Relaxed structures: La3BiSe2

Biaxial strain was applied to La3BiSe2 in the (0001) plane. Positive strain is tensile. Indices refer to the conventional cell of the ordered crystal (P-3m1). The atoms and the rest of the lattice relaxed, so that the only stress is the imposed one.

La3BiSe2 (P-3m1), relaxed in BEEF-vdW (VASP):
{"group": "P-3m1", "cell": {"a": 4.482, "c": 10.926}, "sites": [["Bi", "1b", 0, 0, 0.5], ["La", "1a", 0, 0, 0], ["La", "2d", "1/3", "2/3", 0.3152], ["Se", "2d", "1/3", "2/3", 0.8426]]}

La3BiSe2 (P-3m1), +0.5% biaxial strain in the (0001) plane, relaxed in r2SCAN (VASP):
{"group": "P-3m1", "cell": {"a": 4.48, "c": 10.779}, "sites": [["Bi", "1b", 0, 0, 0.5], ["La", "1a", 0, 0, 0], ["La", "2d", "1/3", "2/3", 0.3159], ["Se", "2d", "1/3", "2/3", 0.8424]]}

La3BiSe2 (P-3m1), +0.5% biaxial strain in the (0001) plane, relaxed in PBEsol (VASP):
{"group": "P-3m1", "cell": {"a": 4.414, "c": 10.626}, "sites": [["Bi", "1b", 0, 0, 0.5], ["La", "1a", 0, 0, 0], ["La", "2d", "1/3", "2/3", 0.3139], ["Se", "2d", "1/3", "2/3", 0.8424]]}

La3BiSe2 (P-3m1), +0.5% biaxial strain in the (0001) plane, relaxed in BEEF-vdW (VASP):
{"group": "P-3m1", "cell": {"a": 4.504, "c": 10.861}, "sites": [["Bi", "1b", 0, 0, 0.5], ["La", "1a", 0, 0, 0], ["La", "2d", "1/3", "2/3", 0.3144], ["Se", "2d", "1/3", "2/3", 0.8429]]}

La3BiSe2 (P-3m1), +1% biaxial strain in the (0001) plane, relaxed in r2SCAN (VASP):
{"group": "P-3m1", "cell": {"a": 4.502, "c": 10.721}, "sites": [["Bi", "1b", 0, 0, 0.5], ["La", "1a", 0, 0, 0], ["La", "2d", "1/3", "2/3", 0.3158], ["Se", "2d", "1/3", "2/3", 0.8424]]}

La3BiSe2 (P-3m1), +1% biaxial strain in the (0001) plane, relaxed in PBEsol (VASP):
{"group": "P-3m1", "cell": {"a": 4.436, "c": 10.563}, "sites": [["Bi", "1b", 0, 0, 0.5], ["La", "1a", 0, 0, 0], ["La", "2d", "1/3", "2/3", 0.3138], ["Se", "2d", "1/3", "2/3", 0.8425]]}

La3BiSe2 (P-3m1), +1% biaxial strain in the (0001) plane, relaxed in BEEF-vdW (VASP):
{"group": "P-3m1", "cell": {"a": 4.526, "c": 10.801}, "sites": [["Bi", "1b", 0, 0, 0.5], ["La", "1a", 0, 0, 0], ["La", "2d", "1/3", "2/3", 0.3143], ["Se", "2d", "1/3", "2/3", 0.8429]]}

La3BiSe2 (P-3m1), +1.5% biaxial strain in the (0001) plane, relaxed in r2SCAN (VASP):
{"group": "P-3m1", "cell": {"a": 4.525, "c": 10.663}, "sites": [["Bi", "1b", 0, 0, 0.5], ["La", "1a", 0, 0, 0], ["La", "2d", "1/3", "2/3", 0.3157], ["Se", "2d", "1/3", "2/3", 0.8425]]}

La3BiSe2 (P-3m1), +1.5% biaxial strain in the (0001) plane, relaxed in PBEsol (VASP):
{"group": "P-3m1", "cell": {"a": 4.458, "c": 10.499}, "sites": [["Bi", "1b", 0, 0, 0.5], ["La", "1a", 0, 0, 0], ["La", "2d", "1/3", "2/3", 0.3136], ["Se", "2d", "1/3", "2/3", 0.8425]]}

La3BiSe2 (P-3m1), +1.5% biaxial strain in the (0001) plane, relaxed in BEEF-vdW (VASP):
{"group": "P-3m1", "cell": {"a": 4.549, "c": 10.741}, "sites": [["Bi", "1b", 0, 0, 0.5], ["La", "1a", 0, 0, 0], ["La", "2d", "1/3", "2/3", 0.3142], ["Se", "2d", "1/3", "2/3", 0.8429]]}

La3BiSe2 (P-3m1), +1.5% biaxial strain in the (0001) plane, other dimensions held, relaxed in r2SCAN (VASP):
{"group": "P-3m1", "cell": {"a": 4.525, "c": 10.84}, "sites": [["Bi", "1b", 0, 0, 0.5], ["La", "1a", 0, 0, 0], ["La", "2d", "1/3", "2/3", 0.3163], ["Se", "2d", "1/3", "2/3", 0.8424]]}

La3BiSe2 (P-3m1), +1.5% biaxial strain in the (0001) plane, other dimensions held, relaxed in PBEsol (VASP):
{"group": "P-3m1", "cell": {"a": 4.458, "c": 10.69}, "sites": [["Bi", "1b", 0, 0, 0.5], ["La", "1a", 0, 0, 0], ["La", "2d", "1/3", "2/3", 0.3142], ["Se", "2d", "1/3", "2/3", 0.8425]]}

La3BiSe2 (P-3m1), +1.5% biaxial strain in the (0001) plane, other dimensions held, relaxed in BEEF-vdW (VASP):
{"group": "P-3m1", "cell": {"a": 4.549, "c": 10.928}, "sites": [["Bi", "1b", 0, 0, 0.5], ["La", "1a", 0, 0, 0], ["La", "2d", "1/3", "2/3", 0.3154], ["Se", "2d", "1/3", "2/3", 0.8427]]}
